Crystal record: Mg3Zn5Te8 (Pmm2)

The starting structure is that of ZnTe (F-43m), with 3/8 of the Zn replaced by Mg in one ordered arrangement.

How was it computed?
r2SCAN: meta-GGA DFT (VASP), gave the structure
HSE06@PBE: hybrid DFT (GPAW), at the r2SCAN geometry
PBEsol: plane-wave DFT (VASP), relaxed for itself

Computing times, on virtual CPUs of a shared server
Method | k-points | One run
r2SCAN (VASP) | 6×2×4 | not given
r2SCAN (GPAW) | 6×2×4 | 22 min on 8 CPUs
PBEsol (VASP) | 6×2×4 | not given
rSCAN (VASP) | 6×2×4 | not given
HSE06@PBE (GPAW) | 4×1×3 | 3.7 min on 6 CPUs
One run is the wall time to compute the 16-atom cell from scratch, at fixed geometry with those k-points, plus any analysis of its bands, orbitals and charges, which differs between methods.

Spin-orbit coupling is left out of the properties listed below, though the crystal holds Te.

Where are the atoms?
{"space_group": "Pmm2 (No. 25)", "abc_angstrom": [4.404, 17.647, 6.27], "angles": [90, 90, 90], "sites": [["Mg", "2g", 0, 0.2465, 0.4994], ["Mg", "1b", 0, 0.5, 0.5004], ["Zn", "2h", 0.5, 0.3743, 0.9994], ["Zn", "2h", 0.5, 0.1208, 0.0009], ["Zn", "1a", 0, 0, 0.5017], ["Te", "2h", 0.5, 0.2478, 0.2317], ["Te", "2g", 0, 0.3733, 0.7613], ["Te", "1d", 0.5, 0.5, 0.2337], ["Te", "2g", 0, 0.119, 0.7601], ["Te", "1c", 0.5, 0, 0.2585]]}

What does the calculation predict?
Property | r2SCAN | HSE06@PBE | PBEsol
Band gap (eV) | 2.01 | 2.27 | 1.44
Formation energy (eV/atom) | −0.735 | n/a | −0.541
Volume per atom (Å³) | 30.46 | n/a | 29.93
Harmonic-mean electron mass (m_e) | 0.148 | n/a | 0.115

In r2SCAN the gap is direct; the valence edge is mainly Te p; the conduction edge is mainly Zn s and Te s.

What is known of its stability?
At 0 K, the machine-learned potential PET-MAD-S 1.6 finds no imaginary vibration in a supercell of 64 atoms. In r2SCAN another ordering, of space group Pmm2, lies 4 meV/atom lower.